Relaxed structures: ZrNb2Mo

Films of ZrNb2Mo with (110) faces were cut to different thicknesses. Each has the bulk's composition, and bare surfaces. The in-plane lattice was held at the bulk's, and all atoms relaxed.

ZrNb2Mo (P4/mmm), relaxed in PBEsol:
{"group": "P4/mmm", "cell": {"a": 3.225, "c": 6.901}, "sites": [["Mo", "1b", 0, 0, 0.5], ["Nb", "2h", 0.5, 0.5, 0.2765], ["Zr", "1a", 0, 0, 0]]}

ZrNb2Mo (P4/mmm), relaxed in r2SCAN+SOC:
{"group": "P4/mmm", "cell": {"a": 3.251, "c": 7.014}, "sites": [["Mo", "1b", 0, 0, 0.5], ["Nb", "2h", 0.5, 0.5, 0.2794], ["Zr", "1a", 0, 0, 0]]}

The (110) surface of ZrNb2Mo (P4/mmm), 4.6 Å film, relaxed in r2SCAN:
8
Lattice="7.0146 0 0 0 4.5967 0 0 0 15.2801" pbc="T T F"
Zr 0 2.298 6.528
Nb 1.976 0 6.641
Nb 5.039 0 6.641
Mo 3.507 2.298 6.606
Nb 1.976 2.298 8.639
Nb 5.039 2.298 8.639
Mo 3.507 0 8.674
Zr 0 0 8.752

The (110) surface of ZrNb2Mo (P4/mmm), 4.6 Å film, relaxed in PBEsol:
8
Lattice="6.9007 0 0 0 4.5603 0 0 0 15.2801" pbc="T T F"
Zr 0 2.28 6.505
Nb 1.917 0 6.642
Nb 4.983 0 6.642
Mo 3.45 2.28 6.617
Nb 1.917 2.28 8.638
Nb 4.983 2.28 8.638
Mo 3.45 0 8.663
Zr 0 0 8.775

The (110) surface of ZrNb2Mo (P4/mmm), 4.6 Å film, relaxed in r2SCAN+SOC:
8
Lattice="7.0136 0 0 0 4.5979 0 0 0 15.2801" pbc="T T F"
Zr 0 2.299 6.528
Nb 1.975 0 6.641
Nb 5.039 0 6.641
Mo 3.507 2.299 6.607
Nb 1.975 2.299 8.639
Nb 5.039 2.299 8.639
Mo 3.507 0 8.673
Zr 0 0 8.752

The (110) surface of ZrNb2Mo (P4/mmm), 6.8 Å film, relaxed in r2SCAN:
12
Lattice="7.0146 0 0 0 4.5967 0 0 0 17.5603" pbc="T T F"
Zr 0 2.298 6.448
Nb 2.03 0 6.568
Nb 4.985 0 6.568
Mo 3.507 2.298 6.598
Zr 0 0 8.78
Mo 3.507 0 8.78
Nb 1.875 2.298 8.78
Nb 5.139 2.298 8.78
Nb 2.03 0 10.992
Nb 4.985 0 10.992
Mo 3.507 2.298 10.963
Zr 0 2.298 11.112

The (110) surface of ZrNb2Mo (P4/mmm), 6.8 Å film, relaxed in PBEsol:
12
Lattice="6.9007 0 0 0 4.5603 0 0 0 17.5603" pbc="T T F"
Zr 0 2.28 6.442
Nb 1.964 0 6.576
Nb 4.936 0 6.576
Mo 3.45 2.28 6.621
Zr 0 0 8.78
Mo 3.45 0 8.78
Nb 1.833 2.28 8.78
Nb 5.068 2.28 8.78
Mo 3.45 2.28 10.94
Nb 1.964 0 10.985
Nb 4.936 0 10.985
Zr 0 2.28 11.119

The (110) surface of ZrNb2Mo (P4/mmm), 6.8 Å film, relaxed in r2SCAN+SOC:
12
Lattice="7.0136 0 0 0 4.5979 0 0 0 17.5603" pbc="T T F"
Zr 0 2.299 6.446
Nb 2.027 0 6.569
Nb 4.987 0 6.569
Mo 3.507 2.299 6.599
Zr 0 0 8.78
Mo 3.507 0 8.78
Nb 1.875 2.299 8.78
Nb 5.138 2.299 8.78
Nb 2.027 0 10.991
Nb 4.987 0 10.991
Mo 3.507 2.299 10.961
Zr 0 2.299 11.114

The (110) surface of ZrNb2Mo (P4/mmm), 9.1 Å film, relaxed in r2SCAN:
16
Lattice="7.0146 0 0 0 4.5967 0 0 0 19.8404" pbc="T T F"
Zr 0 2.298 6.504
Nb 2.026 0 6.611
Nb 4.989 0 6.611
Mo 3.507 2.298 6.606
Zr 0 0 8.731
Nb 1.914 2.298 8.745
Nb 5.101 2.298 8.745
Mo 3.507 0 8.776
Nb 1.914 0 11.095
Nb 5.101 0 11.095
Zr 0 2.298 11.11
Mo 3.507 2.298 11.064
Mo 3.507 0 13.234
Nb 2.026 2.298 13.23
Nb 4.989 2.298 13.23
Zr 0 0 13.337

The (110) surface of ZrNb2Mo (P4/mmm), 9.1 Å film, relaxed in PBEsol:
16
Lattice="6.9007 0 0 0 4.5603 0 0 0 19.8404" pbc="T T F"
Zr 0 2.28 6.509
Nb 1.965 0 6.621
Nb 4.935 0 6.621
Mo 3.45 2.28 6.638
Zr 0 0 8.731
Mo 3.45 0 8.785
Nb 1.867 2.28 8.756
Nb 5.034 2.28 8.756
Nb 1.867 0 11.085
Nb 5.034 0 11.085
Zr 0 2.28 11.109
Mo 3.45 2.28 11.055
Mo 3.45 0 13.202
Nb 1.965 2.28 13.22
Nb 4.935 2.28 13.22
Zr 0 0 13.332

The (110) surface of ZrNb2Mo (P4/mmm), 9.1 Å film, relaxed in r2SCAN+SOC:
16
Lattice="7.0136 0 0 0 4.5979 0 0 0 19.8404" pbc="T T F"
Zr 0 2.299 6.501
Nb 2.025 0 6.61
Nb 4.988 0 6.61
Mo 3.507 2.299 6.606
Zr 0 0 8.73
Nb 1.913 2.299 8.745
Nb 5.1 2.299 8.745
Mo 3.507 0 8.777
Nb 1.913 0 11.096
Nb 5.1 0 11.096
Zr 0 2.299 11.11
Mo 3.507 2.299 11.064
Mo 3.507 0 13.235
Nb 2.025 2.299 13.231
Nb 4.988 2.299 13.231
Zr 0 0 13.339
